Relaxed structures: BaTiO3

In BaTiO3, one Ti atom in 7 was replaced by Sr, Rh or Lu. All runs used one cell of 35 atoms, in which the atoms and the lattice relaxed.

Sr substituting for Ti in BaTiO3 (R3m), 1 in 7, spin-polarized, relaxed in PBEsol:
{"group": "R3", "cell": {"a": 15.223, "c": 7.086}, "sites": [["Ba", "3a", 0, 0, 0.0035], ["Ba", "9b", 0.0467, 0.8079, 0.6666], ["Ba", "9b", 0.143, 0.4279, 0.9976], ["O", "9b", 0.0218, 0.4007, 0.3541], ["O", "9b", 0.0256, 0.8898, 0.3204], ["O", "9b", 0.0662, 0.7096, 0.0023], ["O", "9b", 0.0789, 0.2223, 0.0132], ["O", "9b", 0.1287, 0.0212, 0.7104], ["O", "9b", 0.1655, 0.3372, 0.3457], ["O", "9b", 0.1862, 0.7396, 0.6771], ["Sr", "3a", 0, 0, 0.5054], ["Ti", "9b", 0.0443, 0.8077, 0.1553], ["Ti", "9b", 0.1384, 0.4223, 0.4951]]}

Rh substituting for Ti in BaTiO3 (R3m), 1 in 7, spin-polarized, relaxed in PBEsol:
{"group": "R3", "cell": {"a": 14.851, "c": 6.879}, "sites": [["Ba", "3a", 0, 0, 0.0064], ["Ba", "9b", 0.0474, 0.8103, 0.6721], ["Ba", "9b", 0.1437, 0.4296, 0.0072], ["O", "9b", 0.0218, 0.4036, 0.3373], ["O", "9b", 0.0235, 0.9036, 0.3378], ["O", "9b", 0.0703, 0.7152, 0.0089], ["O", "9b", 0.0729, 0.2151, 0.0066], ["O", "9b", 0.1199, 0.0235, 0.6751], ["O", "9b", 0.1666, 0.3334, 0.3398], ["O", "9b", 0.1911, 0.7395, 0.673], ["Rh", "3a", 0, 0, 0.5064], ["Ti", "9b", 0.0495, 0.81, 0.1697], ["Ti", "9b", 0.1433, 0.4271, 0.5093]]}

Lu substituting for Ti in BaTiO3 (R3m), 1 in 7, relaxed in PBEsol:
{"group": "R3", "cell": {"a": 15.062, "c": 6.987}, "sites": [["Ba", "3a", 0, 0, 0.0046], ["Ba", "9b", 0.0472, 0.8068, 0.6685], ["Ba", "9b", 0.1425, 0.4271, 0.9999], ["Lu", "3a", 0, 0, 0.504], ["O", "9b", 0.0234, 0.403, 0.3493], ["O", "9b", 0.0254, 0.897, 0.3311], ["O", "9b", 0.0692, 0.713, 0.0083], ["O", "9b", 0.0752, 0.2177, 0.0119], ["O", "9b", 0.1253, 0.0234, 0.6916], ["O", "9b", 0.1656, 0.336, 0.3466], ["O", "9b", 0.1886, 0.7381, 0.6777], ["Ti", "9b", 0.0455, 0.81, 0.1592], ["Ti", "9b", 0.1406, 0.4254, 0.4939]]}
